Relaxed structures: Ca2CuO2Cl2

In Ca2CuO2Cl2, every Ca atom was replaced by Mg, Cd or Pb. Each began in the structure of Ca2CuO2Cl2, and the atoms and the lattice relaxed within its symmetry.

Ca2CuO2Cl2 (I4/mmm), relaxed in rev-vdW-DF2 (VASP):
{"group": "I4/mmm", "cell": {"a": 3.857, "c": 14.964}, "sites": [["Ca", "4e", 0, 0, 0.395], ["Cl", "4e", 0, 0, 0.1838], ["Cu", "2a", 0, 0, 0], ["O", "4c", 0, 0.5, 0]]}

Ca2CuO2Cl2 (I4/mmm), relaxed in LDA (SIESTA):
{"group": "I4/mmm", "cell": {"a": 3.799, "c": 14.549}, "sites": [["Ca", "4e", 0, 0, 0.3939], ["Cl", "4e", 0, 0, 0.1847], ["Cu", "2a", 0, 0, 0], ["O", "4c", 0, 0.5, 0]]}

Mg2CuO2Cl2 (I4/mmm), unstable to distortion according to a learned potential, relaxed in LDA (SIESTA) (doubtful: it relaxed to a cell whose proportions differ from the given one's by over 8%):
{"group": "I4/mmm", "cell": {"a": 3.725, "c": 13.691}, "sites": [["Cl", "4e", 0, 0, 0.1871], ["Cu", "2a", 0, 0, 0], ["Mg", "4e", 0, 0, 0.3991], ["O", "4c", 0, 0.5, 0]]}

Cd2CuO2Cl2 (I4/mmm), unstable to distortion according to a learned potential, relaxed in LDA (SIESTA):
{"group": "I4/mmm", "cell": {"a": 3.836, "c": 13.697}, "sites": [["Cd", "4e", 0, 0, 0.3892], ["Cl", "4e", 0, 0, 0.1896], ["Cu", "2a", 0, 0, 0], ["O", "4c", 0, 0.5, 0]]}

Pb2CuO2Cl2 (I4/mmm), relaxed in rev-vdW-DF2 (VASP):
{"group": "I4/mmm", "cell": {"a": 3.984, "c": 16.019}, "sites": [["Cl", "4e", 0, 0, 0.1812], ["Cu", "2a", 0, 0, 0], ["O", "4c", 0, 0.5, 0], ["Pb", "4e", 0, 0, 0.3921]]}

Pb2CuO2Cl2 (I4/mmm), relaxed in LDA (SIESTA):
{"group": "I4/mmm", "cell": {"a": 3.93, "c": 15.57}, "sites": [["Cl", "4e", 0, 0, 0.1821], ["Cu", "2a", 0, 0, 0], ["O", "4c", 0, 0.5, 0], ["Pb", "4e", 0, 0, 0.391]]}

Pb2CuO2Cl2 (I4/mmm), held on the lattice of Ca2CuO2Cl2, relaxed in rev-vdW-DF2 (VASP):
{"group": "I4/mmm", "cell": {"a": 3.857, "c": 14.964}, "sites": [["Cl", "4e", 0, 0, 0.1862], ["Cu", "2a", 0, 0, 0], ["O", "4c", 0, 0.5, 0], ["Pb", "4e", 0, 0, 0.3874]]}

Pb2CuO2Cl2 (I4/mmm), held on the lattice of Ca2CuO2Cl2, relaxed in LDA (SIESTA):
{"group": "I4/mmm", "cell": {"a": 3.799, "c": 14.55}, "sites": [["Cl", "4e", 0, 0, 0.186], ["Cu", "2a", 0, 0, 0], ["O", "4c", 0, 0.5, 0], ["Pb", "4e", 0, 0, 0.3866]]}
